Relaxed structures: CsNaCdO2

In CsNaCdO2, a fraction x of the Cs atoms was replaced by Rb. Every composition used one cell of 10 atoms with 2 of these sites, and the atoms and the lattice relaxed.

CsNaCdO2 (C2/m), relaxed in AM05 (VASP):
{"group": "C2/m", "cell": {"a": 12.325, "b": 3.927, "c": 8.313, "beta": 100.68}, "sites": [["Cd", "4i", 0.0465, 0, 0.6828], ["Cs", "4i", 0.1551, 0.5, 0.1424], ["Na", "4i", 0.1817, 0.5, 0.5528], ["O", "4i", 0.1092, 0.5, 0.7922], ["O", "4i", 0.1262, 0, 0.4366]]}

CsNaCdO2 (C2/m), relaxed in r2SCAN+D3(BJ) (our DFT code):
{"group": "C2/m", "cell": {"a": 12.129, "b": 3.888, "c": 8.266, "beta": 100.9}, "sites": [["Cd", "4i", 0.048, 0, 0.6841], ["Cs", "4i", 0.157, 0.5, 0.143], ["Na", "4i", 0.183, 0.5, 0.5519], ["O", "4i", 0.1132, 0.5, 0.7917], ["O", "4i", 0.1261, 0, 0.4383]]}

CsNaCdO2 (C2/m), relaxed in LDA (CP2K):
{"group": "C2/m", "cell": {"a": 11.95, "b": 3.85, "c": 8.213, "beta": 101.16}, "sites": [["Cd", "4i", 0.0481, 0, 0.6871], ["Cs", "4i", 0.1581, 0.5, 0.1446], ["Na", "4i", 0.1806, 0.5, 0.5497], ["O", "4i", 0.1177, 0.5, 0.7939], ["O", "4i", 0.127, 0, 0.4355]]}

CsRbNa2Cd2O4 (Cm), relaxed in PBEsol (our DFT code):
{"group": "Cm", "cell": {"a": 12.221, "b": 3.891, "c": 8.034, "beta": 99.89}, "sites": [["Cd", "2a", 0.0442, 0, 0.6854], ["Cd", "2a", 0.4537, 0.5, 0.3103], ["Cs", "2a", 0.1628, 0.5, 0.1416], ["Na", "2a", 0.181, 0.5, 0.5582], ["Na", "2a", 0.3169, 0, 0.4472], ["O", "2a", 0.0998, 0.5, 0.7972], ["O", "2a", 0.1247, 0, 0.436], ["O", "2a", 0.3704, 0.5, 0.57], ["O", "2a", 0.3893, 0, 0.2006], ["Rb", "2a", 0.3574, 0, 0.8535]]}

CsRbNa2Cd2O4 (Cm), relaxed in AM05 (VASP):
{"group": "Cm", "cell": {"a": 12.386, "b": 3.921, "c": 8.107, "beta": 99.72}, "sites": [["Cd", "2a", 0.0432, 0, 0.6826], ["Cd", "2a", 0.454, 0.5, 0.3123], ["Cs", "2a", 0.1623, 0.5, 0.1407], ["Na", "2a", 0.1808, 0.5, 0.5593], ["Na", "2a", 0.3167, 0, 0.4471], ["O", "2a", 0.0968, 0.5, 0.7956], ["O", "2a", 0.1245, 0, 0.4361], ["O", "2a", 0.3698, 0.5, 0.5698], ["O", "2a", 0.3908, 0, 0.2022], ["Rb", "2a", 0.3611, 0, 0.8544]]}

CsRbNa2Cd2O4 (Cm), relaxed in r2SCAN+D3(BJ) (our DFT code):
{"group": "Cm", "cell": {"a": 12.09, "b": 3.873, "c": 8.096, "beta": 100.45}, "sites": [["Cd", "2a", 0.0471, 0, 0.6884], ["Cd", "2a", 0.4525, 0.5, 0.3113], ["Cs", "2a", 0.1606, 0.5, 0.1427], ["Na", "2a", 0.1824, 0.5, 0.5542], ["Na", "2a", 0.317, 0, 0.448], ["O", "2a", 0.1115, 0.5, 0.7957], ["O", "2a", 0.1254, 0, 0.4382], ["O", "2a", 0.3721, 0.5, 0.5685], ["O", "2a", 0.3862, 0, 0.2009], ["Rb", "2a", 0.3454, 0, 0.852]]}

CsRbNa2Cd2O4 (Cm), relaxed in LDA (CP2K):
{"group": "Cm", "cell": {"a": 11.938, "b": 3.83, "c": 8.038, "beta": 100.81}, "sites": [["Cd", "2a", 0.0474, 0, 0.6908], ["Cd", "2a", 0.4526, 0.5, 0.3078], ["Cs", "2a", 0.1618, 0.5, 0.1433], ["Na", "2a", 0.1804, 0.5, 0.5515], ["Na", "2a", 0.3199, 0, 0.452], ["O", "2a", 0.1171, 0.5, 0.7969], ["O", "2a", 0.1262, 0, 0.4344], ["O", "2a", 0.3712, 0.5, 0.5735], ["O", "2a", 0.3815, 0, 0.1986], ["Rb", "2a", 0.3421, 0, 0.851]]}

RbNaCdO2 (C2/m), relaxed in PBEsol (our DFT code):
{"group": "C2/m", "cell": {"a": 12.135, "b": 3.851, "c": 7.96, "beta": 100.81}, "sites": [["Cd", "4i", 0.0472, 0, 0.693], ["Na", "4i", 0.1816, 0.5, 0.5534], ["O", "4i", 0.1151, 0.5, 0.8032], ["O", "4i", 0.1264, 0, 0.4276], ["Rb", "4i", 0.1577, 0.5, 0.1464]]}

RbNaCdO2 (C2/m), relaxed in AM05 (VASP):
{"group": "C2/m", "cell": {"a": 12.286, "b": 3.9, "c": 7.993, "beta": 100.18}, "sites": [["Cd", "4i", 0.0461, 0, 0.6899], ["Na", "4i", 0.1819, 0.5, 0.5559], ["O", "4i", 0.108, 0.5, 0.8021], ["O", "4i", 0.1272, 0, 0.4298], ["Rb", "4i", 0.152, 0.5, 0.1457]]}

RbNaCdO2 (C2/m), relaxed in r2SCAN+D3(BJ) (our DFT code):
{"group": "C2/m", "cell": {"a": 12.042, "b": 3.837, "c": 7.955, "beta": 100.7}, "sites": [["Cd", "4i", 0.048, 0, 0.6938], ["Na", "4i", 0.1826, 0.5, 0.5531], ["O", "4i", 0.1179, 0.5, 0.8034], ["O", "4i", 0.1264, 0, 0.43], ["Rb", "4i", 0.1604, 0.5, 0.1478]]}

RbNaCdO2 (C2/m), relaxed in LDA (CP2K):
{"group": "C2/m", "cell": {"a": 11.941, "b": 3.782, "c": 7.892, "beta": 101.17}, "sites": [["Cd", "4i", 0.0475, 0, 0.697], ["Na", "4i", 0.1802, 0.5, 0.549], ["O", "4i", 0.1238, 0.5, 0.8043], ["O", "4i", 0.1275, 0, 0.4227], ["Rb", "4i", 0.1639, 0.5, 0.1476]]}
